WPd12Sn3 (P4/mmm)

The starting structure is a calculated one from the Alexandria database (agm005889256).

Method
Our DFT code relaxed the cell in r2SCAN, with our DFT code's soft PAW datasets, plane waves to 500 eV, Gaussian smearing of 0.1 eV. A copy was also relaxed with PBEsol (our DFT code), the machine-learned potential PET-OMat-S and the hybrid HSE06 (our DFT code).

Computing times, on virtual CPUs of a shared AMD EPYC server
Method | k-points | One run
r2SCAN (our DFT code) | 8×8×2 | 95 s on 1 CPU
r2SCAN (VASP) | 8×8×2 | not given
PBEsol (our DFT code) | 8×8×2 | 76 s on 1 CPU
r2SCAN+SOC (our DFT code) | 8×8×2 | 77 s on 4 CPUs
HSE06 (our DFT code) | 8×8×2 | 50 s on 12 CPUs
PET-OMat-S | n/a | under 1 s on 1 CPU
One run is the wall time to compute the 16-atom cell from scratch, at fixed geometry with those k-points, plus any analysis of its bands, orbitals and charges, which differs between methods.

HSE06 tends to make a metal's bands too wide and its moments too large, so a GGA is often nearer to measurement. The density of states is a broadened average over interpolated bands, and can be 20% or more from the value at the Fermi level itself. The k-mesh alone can make changes of about 3% in the density of states, so its trend here is hardly resolved.

Structure
The crystal is tetragonal, P4/mmm (No. 123), with a = 3.966 Å, c = 16.005 Å. Its sites are Pd 1c (1/2, 1/2, 0), 1d (1/2, 1/2, 1/2), 2h (1/2, 1/2, 0.2440), 4i (0, 1/2, 0.1166), 4i (0, 1/2, 0.3734); Sn 1b (0, 0, 1/2), 2g (0, 0, 0.2518); W 1a (0, 0, 0).

Properties
Method | Formation energy (eV/atom) | Bulk modulus (GPa) | Density of states within 0.4 eV of E_F (states/eV per atom) | Shear modulus (GPa)
r2SCAN | −0.359 | n/a | 0.49 | n/a
PBEsol | −0.409 | 192 | 0.50 | 74
PET-OMat-S | −0.386 | 156 | n/a | 61
HSE06 | −0.504 | n/a | 0.38 | n/a

Stability
At 0 K, PBEsol finds no imaginary vibration at the zone centre.